Relaxed structures: CsVCl6

Films of CsVCl6 with (010) faces were cut to different thicknesses. Each has the bulk's composition, and bare surfaces. Indices refer to the conventional cell of the ordered crystal (C2/m). The in-plane lattice was held at the bulk's, and all atoms relaxed.

The (010) surface of CsVCl6 (C2/m), 6.9 Å film, relaxed in HSE06:
16
Lattice="9.0961 0.1924 0 -1.9164 7.9492 0 0 0 19.6561" pbc="T T F"
Cl 0.437 3.155 6.388
Cl 6.743 4.987 6.388
V -0.958 3.975 7.882
Cl 6.98 2.264 7.976
Cl 0.2 5.877 7.976
Cs 3.59 4.071 8.582
Cl 0.379 3.145 9.584
Cl 6.801 4.997 9.584
Cl 3.211 0.926 10.072
Cl 3.968 7.216 10.072
Cs 0 0 11.074
Cl 5.706 1.999 11.68
Cl 1.473 6.143 11.68
V 4.548 0.096 11.774
Cl 3.153 0.916 13.268
Cl 4.027 7.226 13.268

The (010) surface of CsVCl6 (C2/m), 6.9 Å film, relaxed in PBEsol:
16
Lattice="8.7158 0.0048 0 -1.9997 7.9131 0 0 0 19.6561" pbc="T T F"
Cl 0.378 3.093 6.596
Cl 6.338 4.825 6.596
V -1 3.957 8.115
Cl 6.5 2.085 8.162
Cl 0.216 5.833 8.162
Cs 3.358 3.959 8.454
Cl 0.315 3.098 9.798
Cl 6.401 4.82 9.798
Cl 3.043 0.861 9.858
Cl 3.673 7.057 9.858
Cs 0 0 11.202
V 4.358 0.002 11.541
Cl 5.574 1.879 11.494
Cl 1.143 6.039 11.494
Cl 2.98 0.866 13.06
Cl 3.736 7.052 13.06

The (010) surface of CsVCl6 (C2/m), 6.9 Å film, relaxed in r2SCAN:
16
Lattice="8.9152 0.0773 0 -1.9797 7.9846 0 0 0 19.6561" pbc="T T F"
Cl 0.403 3.141 6.549
Cl 6.532 4.921 6.549
Cl 6.728 2.166 8.123
V -0.99 3.992 8.075
Cl 0.208 5.895 8.123
Cs 3.468 4.031 8.465
Cl 0.344 3.144 9.766
Cl 6.592 4.918 9.766
Cl 3.124 0.887 9.89
Cl 3.811 7.175 9.89
Cs 0 0 11.191
Cl 5.655 1.942 11.533
Cl 1.28 6.12 11.533
V 4.458 0.039 11.581
Cl 3.065 0.89 13.107
Cl 3.871 7.172 13.107

The (010) surface of CsVCl6 (C2/m), 10.3 Å film, relaxed in HSE06:
24
Lattice="9.0961 0.1924 0 -1.9164 7.9492 0 0 0 23.1006" pbc="T T F"
Cl 0.374 3.072 6.266
Cl 6.805 5.07 6.266
V -0.958 3.975 7.779
Cl 6.852 2.338 7.854
Cl 0.327 5.803 7.854
Cs 3.59 4.071 8.381
Cl 0.328 3.05 9.452
Cl 6.851 5.092 9.452
Cl 3.132 0.825 9.948
Cl 4.047 7.316 9.948
Cs 0 0 11.55
V 4.548 0.096 11.55
Cl 5.574 2.07 11.55
Cl 1.605 6.071 11.55
Cl 3.132 0.825 13.153
Cl 4.047 7.316 13.153
Cl 0.328 3.05 13.648
Cl 6.851 5.092 13.648
Cs 3.59 4.071 14.719
Cl 6.852 2.338 15.246
Cl 0.327 5.803 15.246
V -0.958 3.975 15.322
Cl 0.374 3.072 16.835
Cl 6.805 5.07 16.835

The (010) surface of CsVCl6 (C2/m), 10.3 Å film, relaxed in PBEsol:
24
Lattice="8.7158 0.0048 0 -1.9997 7.9131 0 0 0 23.1006" pbc="T T F"
Cl 0.339 3.059 6.531
Cl 6.377 4.859 6.531
Cl 6.431 2.122 8.124
V -1 3.957 8.072
Cl 0.285 5.796 8.124
Cs 3.358 3.959 8.388
Cl 0.289 3.036 9.726
Cl 6.427 4.882 9.726
Cl 2.994 0.831 9.94
Cl 3.722 7.087 9.94
Cs 0 0 11.55
V 4.358 0.002 11.55
Cl 5.528 1.9 11.55
Cl 1.188 6.018 11.55
Cl 2.994 0.831 13.16
Cl 3.722 7.087 13.16
Cl 0.289 3.036 13.374
Cl 6.427 4.882 13.374
Cs 3.358 3.959 14.713
Cl 6.431 2.122 14.976
V -1 3.957 15.028
Cl 0.285 5.796 14.976
Cl 0.339 3.059 16.57
Cl 6.377 4.859 16.57

The (010) surface of CsVCl6 (C2/m), 10.3 Å film, relaxed in r2SCAN:
24
Lattice="8.9152 0.0773 0 -1.9797 7.9846 0 0 0 23.1006" pbc="T T F"
Cl 0.361 3.095 6.475
Cl 6.575 4.967 6.475
V -0.99 3.992 8.019
Cl 6.645 2.212 8.067
Cl 0.29 5.85 8.067
Cs 3.468 4.031 8.383
Cl 0.311 3.076 9.685
Cl 6.625 4.986 9.685
Cl 3.073 0.849 9.934
Cl 3.863 7.213 9.934
Cs 0 0 11.55
V 4.458 0.039 11.55
Cl 5.6 1.97 11.55
Cl 1.335 6.092 11.55
Cl 3.073 0.849 13.166
Cl 3.863 7.213 13.166
Cl 0.311 3.076 13.415
Cl 6.625 4.986 13.415
Cs 3.468 4.031 14.718
Cl 6.645 2.212 15.034
Cl 0.29 5.85 15.034
V -0.99 3.992 15.082
Cl 0.361 3.095 16.626
Cl 6.575 4.967 16.626

The (010) surface of CsVCl6 (C2/m), 13.8 Å film, relaxed in HSE06:
32
Lattice="9.0961 0.1924 0 -1.9164 7.9492 0 0 0 26.545" pbc="T T F"
Cl 0.386 3.082 6.142
Cl 6.794 5.059 6.142
V -0.958 3.975 7.642
Cl 6.875 2.327 7.731
Cl 0.305 5.814 7.731
Cs 3.59 4.071 8.333
Cl 0.338 3.067 9.332
Cl 6.842 5.075 9.332
Cl 3.167 0.875 9.818
Cl 4.013 7.266 9.818
Cs 0 0 11.197
Cl 5.65 2.027 11.416
Cl 1.53 6.114 11.416
V 4.548 0.096 11.46
Cl 3.154 0.886 13.02
Cl 4.026 7.256 13.02
Cl 0.436 3.185 13.525
Cl 6.744 4.957 13.525
Cl 7.036 2.236 15.13
V -0.958 3.975 15.085
Cl 0.144 5.906 15.13
Cs 3.59 4.071 15.348
Cl 0.423 3.196 16.727
Cl 6.757 4.946 16.727
Cl 3.252 1.004 17.213
Cl 3.927 7.138 17.213
Cs 0 0 18.212
Cl 5.811 1.936 18.814
Cl 1.369 6.206 18.814
V 4.548 0.096 18.903
Cl 3.204 0.989 20.404
Cl 3.976 7.153 20.404

The (010) surface of CsVCl6 (C2/m), 13.8 Å film, relaxed in PBEsol:
32
Lattice="8.7158 0.0048 0 -1.9997 7.9131 0 0 0 26.545" pbc="T T F"
Cl 0.353 3.07 6.566
Cl 6.363 4.848 6.566
Cl 6.457 2.109 8.149
V -1 3.957 8.1
Cl 0.259 5.809 8.149
Cs 3.358 3.959 8.405
Cl 0.3 3.059 9.764
Cl 6.416 4.859 9.764
Cl 3.02 0.851 9.91
Cl 3.696 7.067 9.91
Cs 0 0 11.46
V 4.358 0.002 11.548
Cl 5.572 1.874 11.54
Cl 1.144 6.044 11.54
Cl 3.005 0.874 13.123
Cl 3.711 7.044 13.123
Cl 0.353 3.085 13.422
Cl 6.363 4.833 13.422
Cl 6.501 2.09 15.005
V -1 3.957 14.997
Cl 0.215 5.828 15.005
Cs 3.358 3.959 15.085
Cl 0.338 3.108 16.635
Cl 6.378 4.81 16.635
Cl 3.058 0.9 16.781
Cl 3.658 7.018 16.781
Cs 0 0 18.14
V 4.358 0.002 18.445
Cl 5.617 1.855 18.396
Cl 1.099 6.063 18.396
Cl 3.005 0.889 19.979
Cl 3.711 7.029 19.979

The (010) surface of CsVCl6 (C2/m), 13.8 Å film, relaxed in r2SCAN:
32
Lattice="8.9152 0.0773 0 -1.9797 7.9846 0 0 0 26.545" pbc="T T F"
Cl 0.372 3.105 6.49
Cl 6.564 4.957 6.49
V -0.99 3.992 8.027
Cl 6.666 2.202 8.077
Cl 0.269 5.86 8.077
Cs 3.468 4.031 8.392
Cl 0.32 3.093 9.703
Cl 6.616 4.969 9.703
Cl 3.097 0.87 9.899
Cl 3.839 7.192 9.899
Cs 0 0 11.454
V 4.458 0.039 11.542
Cl 5.646 1.943 11.532
Cl 1.29 6.118 11.532
Cl 3.087 0.894 13.126
Cl 3.848 7.168 13.126
Cl 0.381 3.137 13.419
Cl 6.555 4.925 13.419
Cl 6.737 2.165 15.013
V -0.99 3.992 15.003
Cl 0.198 5.897 15.013
Cs 3.468 4.031 15.091
Cl 0.371 3.161 16.646
Cl 6.564 4.901 16.646
Cl 3.148 0.938 16.842
Cl 3.787 7.124 16.842
Cs 0 0 18.153
V 4.458 0.039 18.518
Cl 5.717 1.906 18.469
Cl 1.219 6.156 18.469
Cl 3.096 0.926 20.055
Cl 3.84 7.136 20.055

The (010) surface of CsVCl6 (C2/m), 17.2 Å film, relaxed in HSE06:
40
Lattice="9.0961 0.1924 0 -1.9164 7.9492 0 0 0 29.9895" pbc="T T F"
Cl 0.368 3.063 6.011
Cl 6.811 5.078 6.011
V -0.958 3.975 7.516
Cl 6.842 2.347 7.605
Cl 0.337 5.795 7.605
Cs 3.59 4.071 8.218
Cl 0.324 3.043 9.201
Cl 6.856 5.099 9.201
Cl 3.154 0.855 9.714
Cl 4.026 7.286 9.714
Cs 0 0 11.169
V 4.548 0.096 11.341
Cl 5.625 2.042 11.316
Cl 1.555 6.1 11.316
Cl 3.148 0.87 12.917
Cl 4.031 7.271 12.917
Cl 0.372 3.092 13.397
Cl 6.807 5.05 13.397
Cl 6.901 2.316 14.995
V -0.958 3.975 14.995
Cs 3.59 4.071 14.995
Cl 0.279 5.826 14.995
Cl 0.372 3.092 16.593
Cl 6.807 5.05 16.593
Cl 3.148 0.87 17.072
Cl 4.031 7.271 17.072
V 4.548 0.096 18.649
Cl 5.625 2.042 18.674
Cl 1.555 6.1 18.674
Cs 0 0 18.821
Cl 3.154 0.855 20.276
Cl 4.026 7.286 20.276
Cl 0.324 3.043 20.789
Cl 6.856 5.099 20.789
Cs 3.59 4.071 21.772
Cl 6.842 2.347 22.385
Cl 0.337 5.795 22.385
V -0.958 3.975 22.474
Cl 0.368 3.063 23.978
Cl 6.811 5.078 23.978

The (010) surface of CsVCl6 (C2/m), 17.2 Å film, relaxed in PBEsol:
40
Lattice="8.7158 0.0048 0 -1.9997 7.9131 0 0 0 29.9895" pbc="T T F"
Cl 0.35 3.073 6.548
Cl 6.366 4.845 6.548
Cl 6.453 2.11 8.14
V -1 3.957 8.086
Cl 0.263 5.808 8.14
Cs 3.358 3.959 8.387
Cl 0.299 3.053 9.744
Cl 6.417 4.865 9.744
Cl 3.016 0.854 9.927
Cl 3.7 7.064 9.927
Cs 0 0 11.486
Cl 5.568 1.875 11.548
Cl 1.148 6.043 11.548
V 4.358 0.002 11.556
Cl 3.006 0.867 13.143
Cl 3.71 7.051 13.143
Cl 0.327 3.068 13.391
Cl 6.389 4.85 13.391
Cl 6.462 2.111 14.995
V -1 3.957 14.995
Cs 3.358 3.959 14.995
Cl 0.254 5.807 14.995
Cl 0.327 3.068 16.598
Cl 6.389 4.85 16.598
Cl 3.006 0.867 16.847
Cl 3.71 7.051 16.847
V 4.358 0.002 18.434
Cl 5.568 1.875 18.442
Cl 1.148 6.043 18.442
Cs 0 0 18.504
Cl 3.016 0.854 20.063
Cl 3.7 7.064 20.063
Cl 0.299 3.053 20.245
Cl 6.417 4.865 20.245
Cs 3.358 3.959 21.603
Cl 6.453 2.11 21.85
Cl 0.263 5.808 21.85
V -1 3.957 21.903
Cl 0.35 3.073 23.442
Cl 6.366 4.845 23.442

The (010) surface of CsVCl6 (C2/m), 17.2 Å film, relaxed in r2SCAN:
40
Lattice="8.9152 0.0773 0 -1.9797 7.9846 0 0 0 29.9895" pbc="T T F"
Cl 0.368 3.102 6.47
Cl 6.567 4.96 6.47
V -0.99 3.992 8.01
Cl 6.66 2.205 8.06
Cl 0.275 5.857 8.06
Cs 3.468 4.031 8.376
Cl 0.317 3.088 9.682
Cl 6.618 4.974 9.682
Cl 3.091 0.868 9.9
Cl 3.845 7.194 9.9
Cs 0 0 11.466
V 4.458 0.039 11.534
Cl 5.637 1.947 11.525
Cl 1.298 6.115 11.525
Cl 3.086 0.885 13.129
Cl 3.849 7.177 13.129
Cl 0.353 3.113 13.385
Cl 6.582 4.949 13.385
Cl 6.687 2.194 14.995
V -0.99 3.992 14.995
Cs 3.468 4.031 14.995
Cl 0.248 5.868 14.995
Cl 0.353 3.113 16.605
Cl 6.582 4.949 16.605
Cl 3.086 0.885 16.861
Cl 3.849 7.177 16.861
Cs 0 0 18.524
V 4.458 0.039 18.456
Cl 5.637 1.947 18.465
Cl 1.298 6.115 18.465
Cl 3.091 0.868 20.089
Cl 3.845 7.194 20.089
Cl 0.317 3.088 20.308
Cl 6.618 4.974 20.308
Cs 3.468 4.031 21.613
Cl 6.66 2.205 21.93
Cl 0.275 5.857 21.93
V -0.99 3.992 21.98
Cl 0.368 3.102 23.519
Cl 6.567 4.96 23.519
